Relaxed structures from a DFT study of interstitial Na in Ga2O3 (R-3c)

They can include metastable forms and reference structures, such as a clean host or a free molecule. Learned potentials proposed many of the starting structures, and made any amorphous part.

A periodic cell (Ga32NaO48, charge +1), relaxed in r2SCAN:
81
Lattice="-4.9855 -8.6352 0 -9.971 0 0 -4.9855 -2.8784 -8.9624" pbc="T T T"
Ga -9.975 -8.649 -8.689
Ga -12.472 -4.31 -8.689
Ga -7.465 -4.315 -8.689
Ga -14.957 -8.636 -8.509
O -9.17 -7.066 -7.942
O -11.504 -5.797 -7.943
O -9.236 -4.408 -7.941
O -13.963 -10.083 -7.796
O -8.996 -10.068 -7.835
O -16.705 -8.772 -7.795
O -11.692 -8.775 -7.835
O -14.2 -7.052 -7.795
O -6.495 -5.74 -7.836
O -14.19 -4.446 -7.834
O -11.724 -2.756 -7.835
O -6.726 -2.757 -7.833
Ga -12.455 -7.214 -7.016
Ga -7.467 -7.182 -7.016
Ga -9.989 -2.878 -7.015
Ga -4.985 -2.88 -7.026
Ga -9.97 -5.758 -6.758
Ga -17.458 -10.066 -6.411
Ga -12.468 -10.09 -6.411
Ga -14.943 -5.755 -6.412
O -10.914 -7.199 -5.682
O -8.252 -5.856 -5.683
O -10.748 -4.225 -5.685
O -15.714 -10.214 -5.591
O -10.738 -10.224 -5.6
O -13.214 -8.508 -5.592
O -8.247 -8.485 -5.582
O -15.942 -7.192 -5.591
O -13.192 -5.891 -5.582
O -5.72 -4.193 -5.6
O -13.453 -2.861 -5.599
O -8.473 -2.904 -5.579
Ga -9.988 -8.667 -4.795
Ga -14.956 -8.637 -4.773
Ga -12.48 -4.289 -4.795
Ga -7.441 -4.32 -4.795
Na -9.97 -5.757 -4.481
Ga -12.498 -7.197 -4.167
Ga -7.461 -7.228 -4.167
Ga -4.984 -2.879 -4.189
Ga -9.952 -2.849 -4.165
O -6.487 -8.655 -3.362
O -11.468 -8.614 -3.381
O -14.22 -7.324 -3.362
O -6.749 -5.626 -3.38
O -3.999 -4.324 -3.371
O -11.694 -3.032 -3.38
O -6.727 -3.009 -3.37
O -9.203 -1.292 -3.361
O -4.227 -1.303 -3.369
O -9.194 -7.292 -3.277
O -11.69 -5.66 -3.279
O -9.028 -4.318 -3.278
Ga -4.998 -5.761 -2.55
Ga -2.482 -1.45 -2.551
Ga -7.473 -1.427 -2.55
Ga -9.971 -5.759 -2.204
Ga -14.956 -8.637 -1.935
Ga -9.951 -8.638 -1.945
Ga -12.474 -4.335 -1.945
Ga -7.487 -4.303 -1.946
O -5.742 -4.465 -1.167
O -3.236 -2.745 -1.167
O -5.978 -1.433 -1.166
O -13.215 -8.76 -1.128
O -8.217 -8.761 -1.126
O -5.751 -7.071 -1.127
O -13.446 -5.777 -1.126
O -8.249 -2.742 -1.127
O -10.946 -1.448 -1.126
O -10.705 -7.109 -1.02
O -8.437 -5.72 -1.019
O -10.771 -4.45 -1.02
Ga -4.985 -2.881 -0.452
Ga -12.476 -7.201 -0.272
Ga -7.469 -7.207 -0.272
Ga -9.966 -2.868 -0.272

A periodic cell (Ga76NaO114, charge +1), relaxed in r2SCAN:
191
Lattice="7.4783 10.0743 4.4812 12.4638 -1.4392 -4.4812 -4.9855 11.5135 -4.4812" pbc="T T T"
O 8.235 8.504 -7.839
O 5.742 10.212 -7.848
O 8.465 11.498 -7.837
Ga 7.479 10.069 -7.009
Ga 7.477 7.201 -6.435
Ga 4.999 11.499 -6.422
Ga 9.974 11.511 -6.423
O 9.19 4.417 -5.687
O 11.471 5.739 -5.585
O 6.492 5.772 -5.606
O 4.23 7.067 -5.604
O 9.214 7.059 -5.596
O 1.739 8.768 -5.601
O 6.722 8.766 -5.605
O 11.706 8.757 -5.599
O 4.005 10.074 -5.61
O 8.991 10.072 -5.598
O 1.74 11.385 -5.608
O 6.728 11.384 -5.588
O 11.706 11.38 -5.597
O 9.212 13.084 -5.608
O 11.48 14.393 -5.601
O 9.216 15.701 -5.61
O 4.245 13.041 -5.507
O 6.525 14.425 -5.506
Ga 12.503 4.319 -4.795
Ga 7.458 4.35 -4.794
Ga 0.003 8.641 -4.774
Ga 4.985 8.633 -4.78
Ga 9.972 8.641 -4.776
Ga 2.474 12.943 -4.756
Ga 7.497 12.94 -4.755
Ga 12.457 12.952 -4.774
Ga 9.973 17.27 -4.78
Na 9.97 2.879 -4.481
Ga 12.484 1.407 -4.168
Ga 4.982 5.76 -4.186
Ga 9.989 5.792 -4.167
Ga -2.492 10.076 -4.183
Ga 2.49 10.069 -4.188
Ga 7.482 10.066 -4.182
Ga 12.462 10.074 -4.182
Ga 9.978 14.392 -4.188
Ga 12.463 18.704 -4.187
Ga 4.986 14.392 -4.026
O 8.471 0.018 -3.377
O 13.199 3.01 -3.377
O 5.972 4.313 -3.366
O 3.251 5.627 -3.365
O 8.244 5.609 -3.376
O 13.213 5.624 -3.366
O 0.753 7.325 -3.354
O 5.747 7.321 -3.363
O 10.737 7.339 -3.356
O -1.512 8.635 -3.352
O 3.476 8.632 -3.365
O 8.462 8.627 -3.362
O 13.445 8.635 -3.358
O 0.754 9.942 -3.361
O 5.742 9.936 -3.367
O 10.728 9.945 -3.358
O -1.738 11.642 -3.358
O 3.231 11.634 -3.353
O 8.243 11.635 -3.358
O 13.219 11.643 -3.352
O 0.97 12.949 -3.358
O 10.956 12.952 -3.361
O -1.744 14.263 -3.361
O 8.252 14.252 -3.353
O 13.223 14.261 -3.354
O 10.729 15.965 -3.365
O 15.707 15.961 -3.374
O 8.467 17.275 -3.367
O 13.443 17.272 -3.365
O 10.728 18.588 -3.363
O 10.752 1.339 -3.275
O 8.247 2.973 -3.276
O 10.914 4.324 -3.276
O 5.977 12.936 -3.33
O 3.23 14.261 -3.329
O 5.75 15.979 -3.329
Ga 4.981 2.88 -2.527
Ga 14.95 2.879 -2.537
Ga -2.506 7.21 -2.539
Ga 2.495 7.197 -2.539
Ga 7.481 7.19 -2.537
Ga 12.468 7.199 -2.527
Ga -0.006 11.505 -2.533
Ga 4.975 11.487 -2.543
Ga 9.982 11.512 -2.533
Ga 14.951 11.495 -2.54
Ga 7.506 15.834 -2.543
Ga 12.462 15.833 -2.539
Ga 2.476 15.853 -2.543
Ga 9.975 20.154 -2.537
Ga 9.972 2.878 -2.2
Ga 2.498 4.316 -1.954
Ga 14.952 8.632 -1.954
Ga 4.983 -0.001 -1.942
Ga 7.46 4.313 -1.941
Ga 12.469 4.335 -1.942
Ga -0.004 8.63 -1.944
Ga 4.99 8.625 -1.949
Ga 9.972 8.638 -1.942
Ga 2.465 12.949 -1.938
Ga 7.495 12.93 -1.938
Ga 12.47 12.952 -1.944
Ga -0.01 17.271 -1.948
Ga 4.996 17.296 -1.938
Ga 9.977 17.279 -1.948
O -0.769 4.223 -1.205
O 16.506 11.507 -1.205
O 4.221 12.805 -1.152
O 6.742 14.523 -1.152
O 3.994 15.848 -1.152
O 4.227 1.569 -1.116
O 1.506 2.882 -1.115
O 6.496 2.874 -1.107
O 4.23 4.187 -1.123
O 1.752 5.883 -1.126
O 6.721 5.886 -1.129
O 11.705 5.89 -1.107
O 16.691 5.886 -1.123
O 4.005 7.195 -1.123
O 8.99 7.193 -1.127
O 13.975 7.195 -1.123
O 1.732 8.498 -1.119
O 6.724 8.502 -1.12
O 11.709 8.507 -1.116
O 16.683 8.493 -1.126
O 4.227 10.192 -1.123
O 9.219 10.204 -1.116
O 14.207 10.207 -1.115
O 1.504 11.509 -1.114
O 6.497 11.493 -1.128
O 11.49 11.516 -1.118
O 9.223 12.818 -1.114
O 14.222 12.822 -1.105
O 1.72 14.531 -1.128
O 11.716 14.52 -1.119
O 9.001 15.835 -1.123
O 1.728 17.148 -1.123
O 6.74 17.15 -1.128
O 4.229 18.848 -1.114
O 6.495 20.152 -1.116
O 9.172 4.194 -1.025
Ga 4.985 14.392 -0.455
Ga 2.497 1.436 -0.294
Ga 4.984 5.758 -0.298
Ga 9.973 5.779 -0.274
Ga 17.431 10.04 -0.313
Ga 2.487 10.067 -0.299
Ga 7.482 10.069 -0.292
Ga 12.459 10.073 -0.294
Ga 9.979 14.391 -0.299
Ga 2.489 18.717 -0.298
Ga 4.977 2.879 0.299
Ga 2.498 7.197 0.295
Ga 7.474 7.201 0.293
Ga 12.469 7.203 0.299
Ga 4.984 11.491 0.274
Ga 9.972 11.512 0.299
Ga 14.918 11.512 0.313
Ga 2.475 15.843 0.274
Ga 7.498 15.841 0.274
O 5.784 13.076 1.025
O 3.446 14.358 1.025
O 5.726 15.743 1.026
O 5.733 4.452 1.114
O 3.466 5.754 1.118
O 8.459 5.777 1.128
O 5.737 7.066 1.116
O 10.73 7.078 1.123
O 3.247 8.763 1.116
O 8.233 8.768 1.121
O 13.225 8.772 1.119
O 5.967 10.077 1.127
O 10.951 10.075 1.123
O 3.252 11.38 1.107
O 8.235 11.384 1.13
O 13.204 11.387 1.126
O 10.726 13.083 1.123
O 8.461 14.396 1.107
Ga 4.985 8.632 1.941
Ga 9.967 8.645 1.948
Ga 7.496 12.957 1.941
Ga 4.985 14.393 2.2
Ga 7.475 10.08 2.538
O 6.494 8.642 3.362
O 9.21 9.949 3.363
O 6.712 11.661 3.377

A periodic cell (Ga32NaO48, charge +1), relaxed in HSE06:
81
Lattice="-4.9855 -8.6352 0 -9.971 0 0 -4.9855 -2.8784 -8.9624" pbc="T T T"
Ga -9.977 -8.651 -8.688
Ga -12.473 -4.306 -8.688
Ga -7.462 -4.317 -8.688
Ga -14.955 -8.636 -8.494
O -9.175 -7.065 -7.945
O -11.502 -5.794 -7.945
O -9.234 -4.412 -7.944
O -13.967 -10.089 -7.791
O -8.996 -10.068 -7.834
O -16.707 -8.766 -7.79
O -11.696 -8.774 -7.839
O -14.194 -7.052 -7.791
O -6.493 -5.745 -7.84
O -14.189 -4.446 -7.834
O -11.722 -2.751 -7.839
O -6.727 -2.758 -7.833
Ga -12.447 -7.214 -7.008
Ga -7.472 -7.175 -7.009
Ga -9.993 -2.886 -7.008
Ga -4.985 -2.88 -7.028
Ga -9.971 -5.757 -6.762
Ga -17.458 -10.066 -6.407
Ga -12.468 -10.089 -6.407
Ga -14.942 -5.756 -6.408
O -10.91 -7.202 -5.683
O -8.25 -5.852 -5.684
O -10.753 -4.225 -5.685
O -15.714 -10.212 -5.591
O -10.738 -10.225 -5.601
O -13.216 -8.509 -5.591
O -8.249 -8.488 -5.579
O -15.94 -7.193 -5.59
O -13.193 -5.888 -5.58
O -5.721 -4.193 -5.601
O -13.454 -2.861 -5.6
O -8.47 -2.903 -5.578
Ga -9.992 -8.669 -4.797
Ga -14.956 -8.637 -4.774
Ga -12.481 -4.287 -4.796
Ga -7.44 -4.321 -4.796
Na -9.97 -5.758 -4.481
Ga -12.5 -7.196 -4.166
Ga -7.46 -7.23 -4.165
Ga -4.984 -2.879 -4.187
Ga -9.949 -2.847 -4.164
O -6.488 -8.655 -3.361
O -11.471 -8.613 -3.383
O -14.22 -7.324 -3.361
O -6.748 -5.628 -3.382
O -4.001 -4.323 -3.371
O -11.691 -3.028 -3.383
O -6.726 -3.008 -3.371
O -9.203 -1.291 -3.36
O -4.227 -1.304 -3.37
O -9.188 -7.292 -3.277
O -11.691 -5.664 -3.278
O -9.031 -4.314 -3.277
Ga -4.999 -5.761 -2.554
Ga -2.483 -1.451 -2.554
Ga -7.473 -1.427 -2.554
Ga -9.97 -5.76 -2.2
Ga -9.948 -8.631 -1.953
Ga -12.469 -4.341 -1.953
Ga -7.495 -4.303 -1.953
Ga -14.956 -8.636 -1.934
O -5.747 -4.465 -1.171
O -3.235 -2.752 -1.171
O -5.974 -1.428 -1.17
O -13.215 -8.759 -1.128
O -8.219 -8.765 -1.122
O -5.752 -7.071 -1.128
O -13.448 -5.772 -1.122
O -8.245 -2.742 -1.122
O -10.945 -1.449 -1.128
O -10.707 -7.105 -1.018
O -8.439 -5.723 -1.016
O -10.767 -4.452 -1.017
Ga -4.986 -2.881 -0.467
Ga -12.48 -7.2 -0.273
Ga -7.468 -7.21 -0.273
Ga -9.965 -2.866 -0.274

A periodic cell (Ga32NaO48, net moment 1 μB), relaxed in HSE06:
81
Lattice="-4.9855 -8.6352 0 -9.971 0 0 -4.9855 -2.8784 -8.9624" pbc="T T T"
Ga -9.977 -8.652 -8.687
Ga -12.473 -4.306 -8.687
Ga -7.462 -4.316 -8.687
Ga -14.956 -8.636 -8.485
O -9.177 -7.067 -7.943
O -11.504 -5.793 -7.947
O -9.232 -4.412 -7.942
O -13.968 -10.091 -7.792
O -8.997 -10.069 -7.838
O -16.708 -8.764 -7.788
O -11.696 -8.774 -7.84
O -14.193 -7.051 -7.789
O -6.494 -5.745 -7.843
O -14.189 -4.445 -7.834
O -11.722 -2.751 -7.84
O -6.727 -2.757 -7.834
Ga -12.446 -7.214 -7.008
Ga -7.472 -7.174 -7.008
Ga -9.994 -2.887 -7.007
Ga -4.985 -2.88 -7.03
Ga -9.972 -5.757 -6.773
Ga -17.457 -10.064 -6.405
Ga -12.469 -10.09 -6.406
Ga -14.942 -5.757 -6.405
O -10.91 -7.203 -5.687
O -8.247 -5.851 -5.689
O -10.755 -4.225 -5.691
O -15.712 -10.212 -5.59
O -10.737 -10.227 -5.604
O -13.216 -8.509 -5.591
O -8.248 -8.489 -5.578
O -15.939 -7.193 -5.587
O -13.194 -5.889 -5.579
O -5.72 -4.193 -5.604
O -13.454 -2.86 -5.601
O -8.468 -2.901 -5.575
Ga -9.992 -8.669 -4.801
Ga -14.956 -8.637 -4.775
Ga -12.48 -4.285 -4.8
Ga -7.439 -4.322 -4.8
Na -9.97 -5.758 -4.481
Ga -12.501 -7.195 -4.162
Ga -7.461 -7.231 -4.161
Ga -4.985 -2.88 -4.186
Ga -9.948 -2.847 -4.159
O -6.487 -8.657 -3.361
O -11.473 -8.616 -3.386
O -14.22 -7.324 -3.358
O -6.747 -5.627 -3.382
O -4.003 -4.324 -3.374
O -11.692 -3.027 -3.383
O -6.725 -3.007 -3.371
O -9.204 -1.29 -3.357
O -4.229 -1.305 -3.371
O -9.186 -7.292 -3.27
O -11.694 -5.665 -3.272
O -9.031 -4.313 -3.273
Ga -4.999 -5.76 -2.556
Ga -2.484 -1.453 -2.556
Ga -7.471 -1.427 -2.556
Ga -9.969 -5.759 -2.188
Ga -9.947 -8.63 -1.953
Ga -12.469 -4.343 -1.954
Ga -7.495 -4.303 -1.953
Ga -14.956 -8.637 -1.931
O -5.748 -4.466 -1.173
O -3.233 -2.753 -1.173
O -5.973 -1.426 -1.17
O -13.214 -8.76 -1.127
O -8.219 -8.765 -1.122
O -5.752 -7.071 -1.127
O -13.447 -5.771 -1.119
O -8.245 -2.742 -1.121
O -10.944 -1.448 -1.124
O -10.71 -7.105 -1.019
O -8.437 -5.723 -1.015
O -10.765 -4.45 -1.018
Ga -4.985 -2.881 -0.477
Ga -12.48 -7.201 -0.274
Ga -7.468 -7.211 -0.274
Ga -9.965 -2.865 -0.274

A periodic cell (Ga32NaO48, charge +1), relaxed in DD-RSH-CAM:
81
Lattice="-4.9855 -8.6352 0 -9.971 0 0 -4.9855 -2.8784 -8.9624" pbc="T T T"
Ga -9.975 -8.65 -8.692
Ga -12.474 -4.307 -8.691
Ga -7.464 -4.315 -8.691
Ga -14.956 -8.635 -8.497
O -9.181 -7.066 -7.935
O -11.5 -5.787 -7.936
O -9.23 -4.417 -7.934
O -13.97 -10.086 -7.789
O -8.994 -10.068 -7.836
O -16.704 -8.763 -7.788
O -11.697 -8.773 -7.841
O -14.193 -7.056 -7.788
O -6.493 -5.745 -7.842
O -14.191 -4.446 -7.836
O -11.721 -2.751 -7.841
O -6.726 -2.755 -7.835
Ga -12.445 -7.213 -7.003
Ga -7.473 -7.173 -7.004
Ga -9.994 -2.887 -7.003
Ga -4.985 -2.879 -7.026
Ga -9.971 -5.758 -6.765
Ga -17.456 -10.063 -6.413
Ga -12.472 -10.09 -6.413
Ga -14.941 -5.76 -6.413
O -10.913 -7.199 -5.679
O -8.252 -5.856 -5.68
O -10.749 -4.226 -5.681
O -15.713 -10.213 -5.588
O -10.74 -10.226 -5.604
O -13.215 -8.508 -5.589
O -8.249 -8.489 -5.576
O -15.941 -7.194 -5.587
O -13.194 -5.889 -5.577
O -5.719 -4.195 -5.604
O -13.453 -2.86 -5.603
O -8.47 -2.903 -5.575
Ga -9.994 -8.672 -4.799
Ga -14.956 -8.637 -4.768
Ga -12.481 -4.283 -4.798
Ga -7.437 -4.323 -4.798
Na -9.97 -5.758 -4.481
Ga -12.504 -7.194 -4.164
Ga -7.46 -7.233 -4.164
Ga -4.985 -2.879 -4.194
Ga -9.947 -2.844 -4.162
O -6.488 -8.657 -3.358
O -11.471 -8.614 -3.386
O -14.222 -7.322 -3.358
O -6.747 -5.628 -3.385
O -4 -4.322 -3.374
O -11.692 -3.028 -3.385
O -6.726 -3.009 -3.373
O -9.201 -1.291 -3.357
O -4.228 -1.304 -3.373
O -9.192 -7.291 -3.281
O -11.689 -5.661 -3.282
O -9.029 -4.317 -3.282
Ga -5 -5.757 -2.549
Ga -2.485 -1.454 -2.548
Ga -7.469 -1.427 -2.548
Ga -9.97 -5.759 -2.197
Ga -9.948 -8.63 -1.958
Ga -12.468 -4.343 -1.958
Ga -7.496 -4.304 -1.958
Ga -14.956 -8.637 -1.935
O -5.748 -4.461 -1.173
O -3.237 -2.754 -1.173
O -5.971 -1.43 -1.172
O -13.215 -8.761 -1.126
O -8.221 -8.765 -1.121
O -5.75 -7.071 -1.126
O -13.448 -5.772 -1.12
O -8.244 -2.743 -1.121
O -10.947 -1.448 -1.125
O -10.711 -7.1 -1.028
O -8.441 -5.73 -1.026
O -10.76 -4.451 -1.026
Ga -4.986 -2.881 -0.465
Ga -12.478 -7.202 -0.27
Ga -7.467 -7.209 -0.27
Ga -9.966 -2.867 -0.27

A periodic cell (Ga32NaO48, net moment 1 μB), relaxed in DD-RSH-CAM:
81
Lattice="-4.9855 -8.6352 0 -9.971 0 0 -4.9855 -2.8784 -8.9624" pbc="T T T"
Ga -9.976 -8.651 -8.691
Ga -12.474 -4.307 -8.691
Ga -7.463 -4.315 -8.691
Ga -14.956 -8.635 -8.496
O -9.182 -7.067 -7.935
O -11.501 -5.787 -7.938
O -9.23 -4.417 -7.933
O -13.969 -10.088 -7.792
O -8.995 -10.069 -7.839
O -16.706 -8.764 -7.789
O -11.698 -8.771 -7.841
O -14.194 -7.054 -7.789
O -6.495 -5.747 -7.844
O -14.191 -4.446 -7.835
O -11.719 -2.752 -7.84
O -6.727 -2.755 -7.835
Ga -12.446 -7.211 -7.003
Ga -7.474 -7.175 -7.003
Ga -9.991 -2.887 -7.002
Ga -4.985 -2.879 -7.026
Ga -9.972 -5.758 -6.769
Ga -17.456 -10.065 -6.412
Ga -12.47 -10.088 -6.412
Ga -14.943 -5.759 -6.412
O -10.91 -7.2 -5.681
O -8.251 -5.853 -5.683
O -10.751 -4.227 -5.686
O -15.711 -10.212 -5.59
O -10.737 -10.226 -5.605
O -13.216 -8.508 -5.591
O -8.247 -8.492 -5.578
O -15.94 -7.195 -5.587
O -13.197 -5.889 -5.579
O -5.721 -4.193 -5.605
O -13.453 -2.861 -5.602
O -8.467 -2.9 -5.574
Ga -9.991 -8.671 -4.797
Ga -14.955 -8.637 -4.768
Ga -12.48 -4.286 -4.796
Ga -7.438 -4.322 -4.796
Na -9.97 -5.758 -4.481
Ga -12.502 -7.195 -4.166
Ga -7.461 -7.231 -4.165
Ga -4.985 -2.879 -4.193
Ga -9.949 -2.845 -4.163
O -6.488 -8.655 -3.36
O -11.474 -8.617 -3.387
O -14.22 -7.323 -3.357
O -6.744 -5.628 -3.383
O -4.001 -4.322 -3.375
O -11.694 -3.025 -3.384
O -6.725 -3.009 -3.371
O -9.204 -1.291 -3.356
O -4.23 -1.304 -3.371
O -9.191 -7.29 -3.276
O -11.69 -5.663 -3.278
O -9.031 -4.317 -3.28
Ga -4.998 -5.758 -2.55
Ga -2.485 -1.451 -2.549
Ga -7.471 -1.428 -2.549
Ga -9.969 -5.759 -2.192
Ga -9.95 -8.63 -1.958
Ga -12.467 -4.342 -1.958
Ga -7.495 -4.306 -1.958
Ga -14.956 -8.637 -1.935
O -5.747 -4.463 -1.173
O -3.235 -2.753 -1.173
O -5.972 -1.429 -1.169
O -13.215 -8.761 -1.126
O -8.222 -8.765 -1.121
O -5.75 -7.071 -1.126
O -13.446 -5.769 -1.118
O -8.243 -2.745 -1.121
O -10.946 -1.447 -1.122
O -10.712 -7.1 -1.028
O -8.44 -5.729 -1.023
O -10.759 -4.45 -1.026
Ga -4.985 -2.881 -0.466
Ga -12.478 -7.202 -0.271
Ga -7.467 -7.21 -0.27
Ga -9.965 -2.866 -0.271
